Ta4Nb3N7 (P-6m2)

The starting structure is that of TaN (P-6m2), with 3/7 of the Ta replaced by Nb in one ordered arrangement.

How was it computed?
r2SCAN: meta-GGA DFT (our DFT code), gave the structure
PBEsol: plane-wave DFT (our DFT code), relaxed for itself
MACE-MPA-0: machine-learned potential, relaxed for itself
N12: plane-wave DFT (VASP), relaxed for itself

Computing times, on virtual CPUs of a shared AMD EPYC server
Method | k-points | One run
r2SCAN (our DFT code) | 10×10×1 | 34 s on 1 CPU
r2SCAN (VASP) | 10×10×1 | not given
PBEsol (our DFT code) | 10×10×1 | 22 s on 1 CPU
N12 (VASP) | 10×10×1 | not given
r2SCAN+rVV10 (our DFT code) | 10×10×1 | 19 s on 1 CPU
HSE06 (VASP) | 4×4×1 | not given
MACE-MPA-0 | n/a | under 1 s on 1 CPU
PBEsol+DMFT (w2dynamics) | 16×16×2 | not given
One run is the wall time to compute the 14-atom cell from scratch, at fixed geometry with those k-points, plus any analysis of its bands, orbitals and charges, which differs between methods. Semilocal runs correct the energies, forces and stresses of HSE06 (VASP) for a coarse k-mesh, and a single run's time leaves them out. DMFT's k-points and times are for primitive cells, which can have fewer atoms, and one run covers its bands and all the iterations of its loop.

N12 is a nonseparable gradient functional of the Minnesota family, fitted to molecules and solids.

Where are the atoms?
Hexagonal, P-6m2 (No. 187), with a = 2.944 Å, c = 20.169 Å
N 2i (2/3, 1/3, 0.4280), 2i (2/3, 1/3, 0.2863), 2i (2/3, 1/3, 0.1422), 1e (2/3, 1/3, 0)
Nb 2g (0, 0, 0.2143), 1b (0, 0, 1/2)
Ta 2g (0, 0, 0.3571), 2g (0, 0, 0.0715)

Ta has 6 N at 2.22 to 2.23 Å; Nb has 6 N at 2.24 Å.

What does the calculation predict?
Method | Formation energy (eV/atom) | Bulk modulus (GPa) | Shear modulus (GPa)
r2SCAN | −1.336 | n/a | n/a
PBEsol | −1.334 | 352 | 260
MACE-MPA-0 | −1.095 | 402 | 173
N12 | −1.106 | 355 | 262

What is known of its stability?
At 0 K, PBEsol finds no imaginary vibration at the zone centre.